Tetragonal TiCo2Ge from first principles

TiCo2Ge was derived from TiCo2Ge (Fm-3m) by rearranging the Ti and Ge atoms into a pattern of space group P42/mmc.

How was it computed?
Structure relaxed by r2SCAN in our DFT code. Relaxed separately: PBEsol (our DFT code).

Computing times, on virtual CPUs of a shared AMD EPYC server
Method | k-points | One run
r2SCAN (our DFT code) | 6×6×6 | 2.2 min on 2 CPUs
r2SCAN (GPAW) | 6×6×6 | not given
PBEsol (our DFT code) | 6×6×6 | 2.4 min on 1 CPU
r2SCAN+rVV10 (our DFT code) | 6×6×6 | 72 s on 2 CPUs
PBEsol+DMFT (w2dynamics) | 6×6×6 | not given
One run is the wall time to compute the 16-atom cell from scratch, at fixed geometry with those k-points, plus any analysis of its bands, orbitals and charges, which differs between methods. DMFT's k-points and times are for primitive cells, which can have fewer atoms, and one run covers its bands and all the iterations of its loop.

r2SCAN tends to overstate a metal's moments. The spins were started parallel, and another order may lie lower.

Where are the atoms?
The crystal is tetragonal (P42/mmc). Its primitive cell in fractional coordinates:
a, b, c = 5.867, 5.867, 5.82 Å; α, β, γ = 90°, 90°, 90°
Ti 0 0 0
Ti 0 0.5 0.5
Ti 0.5 0.5 0.5
Ti 0 0.5 0
Ge 0.5 0 0.5
Ge 0.5 0.5 0
Ge 0.5 0 0
Ge 0 0 0.5
Co 0.7479 0.2479 0.25
Co 0.7479 0.7521 0.75
Co 0.2521 0.2479 0.75
Co 0.2521 0.7521 0.25
Co 0.2521 0.7521 0.75
Co 0.2521 0.2479 0.25
Co 0.7479 0.7521 0.25
Co 0.7479 0.2479 0.75

What is known of its stability?
At 0 K, PBEsol finds no imaginary vibration at the zone centre. In r2SCAN another ordering, of space group Fm-3m, lies 215 meV/atom lower.

What does the calculation predict?
Property | Method and value
Formation energy (eV/atom) | r2SCAN gives −0.307, PBEsol gives −0.376
Spin moment per atom (μB) | r2SCAN gives 0.50, PBEsol gives 0.37
Volume per atom (Å³) | r2SCAN gives 12.52, PBEsol gives 12.15
Bulk modulus (GPa) | PBEsol gives 192

It has no band gap in r2SCAN, and the states at the Fermi level are mainly Ti d and Co d. The hybrid HSE06 in our DFT code has no result, as its electronic state failed the program's own checks. The hybrid HISS in our DFT code has no result, as its electronic state failed the program's own checks. Dynamical mean-field theory (PBEsol+DMFT in w2dynamics; U = 7.3 eV and J = 0.88 eV on Co d; U = 3.7 eV and J = 0.57 eV on Ti d) describes the paramagnet at 600 K. Such results depend on U and J. The paramagnet is a Fermi liquid. It has a mass enhancement of 1.6 and no large unscreened d moment.

What has been measured?
A sample of this composition has been made, with a cell that fits Fm-3m (Barth et al., 2011).